Relaxed structures: Y3In3ZrTe8

In Y3In3ZrTe8, every Y atom was replaced by La or Bi. Each began in the structure of Y3In3ZrTe8, and the atoms and the lattice relaxed within its symmetry.

Y3In3ZrTe8 (R-3m), relaxed in PBEsol (VASP):
{"group": "R-3m", "cell": {"a": 8.457, "c": 23.764}, "sites": [["In", "9e", 0, 0.5, 0], ["Te", "6c", 0, 0, 0.2429], ["Te", "18h", 0.0134, 0.5067, 0.2406], ["Y", "9d", 0, 0.5, 0.5], ["Zr", "3b", 0, 0, 0.5]]}

La3In3ZrTe8 (R-3m), relaxed in PBEsol (VASP):
{"group": "R-3m", "cell": {"a": 8.82, "c": 23.688}, "sites": [["In", "9e", 0, 0.5, 0], ["La", "9d", 0, 0.5, 0.5], ["Te", "6c", 0, 0, 0.2463], ["Te", "18h", 0.0272, 0.5136, 0.2414], ["Zr", "3b", 0, 0, 0.5]]}

Bi3In3ZrTe8 (R-3m), relaxed in PBEsol (VASP):
{"group": "R-3m", "cell": {"a": 8.771, "c": 22.504}, "sites": [["Bi", "9d", 0, 0.5, 0.5], ["In", "9e", 0, 0.5, 0], ["Te", "6c", 0, 0, 0.2488], ["Te", "18h", 0.0199, 0.5099, 0.2437], ["Zr", "3b", 0, 0, 0.5]]}

La3In3ZrTe8 (R-3m), held on the lattice of Y3In3ZrTe8, relaxed in r2SCAN (VASP):
{"group": "R-3m", "cell": {"a": 8.665, "c": 24.176}, "sites": [["In", "9e", 0, 0.5, 0], ["La", "9d", 0, 0.5, 0.5], ["Te", "6c", 0, 0, 0.2473], ["Te", "18h", 0.0245, 0.5122, 0.2424], ["Zr", "3b", 0, 0, 0.5]]}

La3In3ZrTe8 (R-3m), held on the lattice of Y3In3ZrTe8, relaxed in PBEsol (VASP):
{"group": "R-3m", "cell": {"a": 8.457, "c": 23.764}, "sites": [["In", "9e", 0, 0.5, 0], ["La", "9d", 0, 0.5, 0.5], ["Te", "6c", 0, 0, 0.2494], ["Te", "18h", 0.0239, 0.512, 0.2446], ["Zr", "3b", 0, 0, 0.5]]}
